Relaxed structures: Li2CdGe

In Li2CdGe, every Ge atom was replaced by Si, In or Sn. Each began in the structure of Li2CdGe, and the atoms and the lattice relaxed within its symmetry.

Li2CdGe (Fm-3m), relaxed in PBEsol (VASP):
{"group": "Fm-3m", "cell": {"a": 6.342}, "sites": [["Cd", "4a", 0, 0, 0], ["Ge", "4b", 0, 0, 0.5], ["Li", "8c", 0.25, 0.25, 0.25]]}

Li2CdGe (Fm-3m), relaxed in rVV10 (Quantum ESPRESSO):
{"group": "Fm-3m", "cell": {"a": 6.464}, "sites": [["Cd", "4a", 0, 0, 0], ["Ge", "4b", 0, 0, 0.5], ["Li", "8c", 0.25, 0.25, 0.25]]}

Li2CdGe (Fm-3m), relaxed in r2SCAN (GPAW):
{"group": "Fm-3m", "cell": {"a": 6.396}, "sites": [["Cd", "4a", 0, 0, 0], ["Ge", "4b", 0, 0, 0.5], ["Li", "8c", 0.25, 0.25, 0.25]]}

Li2CdGe (Fm-3m), relaxed in LDA (SIESTA):
{"group": "Fm-3m", "cell": {"a": 6.241}, "sites": [["Cd", "4a", 0, 0, 0], ["Ge", "4b", 0, 0, 0.5], ["Li", "8c", 0.25, 0.25, 0.25]]}

Li2CdSi (Fm-3m), unstable to distortion according to a learned potential, relaxed in rVV10 (Quantum ESPRESSO):
{"group": "Fm-3m", "cell": {"a": 6.382}, "sites": [["Cd", "4a", 0, 0, 0], ["Li", "8c", 0.25, 0.25, 0.25], ["Si", "4b", 0, 0, 0.5]]}

Li2CdSi (Fm-3m), unstable to distortion according to a learned potential, relaxed in r2SCAN (GPAW):
{"group": "Fm-3m", "cell": {"a": 6.319}, "sites": [["Cd", "4a", 0, 0, 0], ["Li", "8c", 0.25, 0.25, 0.25], ["Si", "4b", 0, 0, 0.5]]}

Li2CdSi (Fm-3m), unstable to distortion according to a learned potential, relaxed in LDA (SIESTA):
{"group": "Fm-3m", "cell": {"a": 6.173}, "sites": [["Cd", "4a", 0, 0, 0], ["Li", "8c", 0.25, 0.25, 0.25], ["Si", "4b", 0, 0, 0.5]]}

Li2CdIn (Fm-3m), relaxed in LDA (SIESTA):
{"group": "Fm-3m", "cell": {"a": 6.457}, "sites": [["Cd", "4a", 0, 0, 0], ["In", "4b", 0, 0, 0.5], ["Li", "8c", 0.25, 0.25, 0.25]]}

Li2CdSn (Fm-3m), unstable to distortion according to a learned potential, relaxed in PBEsol (VASP):
{"group": "Fm-3m", "cell": {"a": 6.614}, "sites": [["Cd", "4a", 0, 0, 0], ["Li", "8c", 0.25, 0.25, 0.25], ["Sn", "4b", 0, 0, 0.5]]}

Li2CdSn (Fm-3m), unstable to distortion according to a learned potential, relaxed in LDA (SIESTA):
{"group": "Fm-3m", "cell": {"a": 6.497}, "sites": [["Cd", "4a", 0, 0, 0], ["Li", "8c", 0.25, 0.25, 0.25], ["Sn", "4b", 0, 0, 0.5]]}

Li2CdSn (Fm-3m), held on the lattice of Li2CdGe, relaxed in PBEsol (VASP):
{"group": "Fm-3m", "cell": {"a": 6.342}, "sites": [["Cd", "4a", 0, 0, 0], ["Li", "8c", 0.25, 0.25, 0.25], ["Sn", "4b", 0, 0, 0.5]]}

Li2CdSn (Fm-3m), held on the lattice of Li2CdGe, relaxed in LDA (SIESTA):
{"group": "Fm-3m", "cell": {"a": 6.241}, "sites": [["Cd", "4a", 0, 0, 0], ["Li", "8c", 0.25, 0.25, 0.25], ["Sn", "4b", 0, 0, 0.5]]}
